Relaxed structures: Pt3Pd2

Films of Pt3Pd2 with (001) faces were cut to different thicknesses. Each has the bulk's composition, and bare surfaces. Indices refer to the conventional cell of the ordered crystal (C2/m). On the cubic axes of the simpler crystal in which Pd and Pt aren't told apart, (001) is of the type {210}. The in-plane lattice was held at the bulk's, and all atoms relaxed.

The (001) surface of Pt3Pd2 (C2/m), 4.4 Å film, relaxed in PBEsol (VASP):
5
Lattice="3.8955 0 0 -1.9477 4.3438 0 0 0 16.5054" pbc="T T F"
Pd 0 0.862 6.594
Pt 1.948 2.576 7.4
Pt 0 4.332 8.253
Pt 0 1.745 9.105
Pd 1.948 3.459 9.912

The (001) surface of Pt3Pd2 (C2/m), 8.7 Å film, relaxed in PBEsol (VASP):
10
Lattice="3.8955 0 0 -1.9477 4.3438 0 0 0 20.874" pbc="T T F"
Pd 0 0.885 6.629
Pt 1.948 2.55 7.429
Pt 0 4.249 8.17
Pt 0 1.699 9.157
Pd 1.948 3.467 10.022
Pd 1.948 0.842 10.852
Pt 0 2.61 11.717
Pt 0 0.06 12.704
Pt 1.948 1.759 13.445
Pd 0 3.424 14.245

The (001) surface of Pt3Pd2 (C2/m), 13.1 Å film, relaxed in PBEsol (VASP):
15
Lattice="3.8955 0 0 -1.9477 4.3438 0 0 0 25.2427" pbc="T T F"
Pd 0 0.919 6.628
Pt 1.948 2.582 7.44
Pt 0 4.283 8.167
Pt 0 1.718 9.156
Pd 1.948 3.481 10.021
Pd 1.948 0.862 10.865
Pt 0 2.585 11.752
Pt 1.948 4.321 12.621
Pt 1.948 1.712 13.491
Pd 0 3.435 14.377
Pd 0 0.816 15.222
Pt 1.948 2.58 16.087
Pt 1.948 0.015 17.076
Pt 0 1.716 17.803
Pd 1.948 3.379 18.615
